Relaxed structures: SbIn3O6

In SbIn3O6, every In atom was replaced by Sc, Ga or Y. Each began in the structure of SbIn3O6, and the atoms and the lattice relaxed within its symmetry.

SbSc3O6 (R3), held on the lattice of SbIn3O6, relaxed in PBEsol (VASP):
{"group": "R3", "cell": {"a": 5.627, "c": 14.573}, "sites": [["O", "9b", 0.0079, 0.2965, 0.2521], ["O", "9b", 0.033, 0.6063, 0.4176], ["Sb", "3a", 0, 0, 0.3504], ["Sc", "3a", 0, 0, 0.1415], ["Sc", "3a", 0, 0, 0.6483], ["Sc", "3a", 0, 0, 0.8507]]}
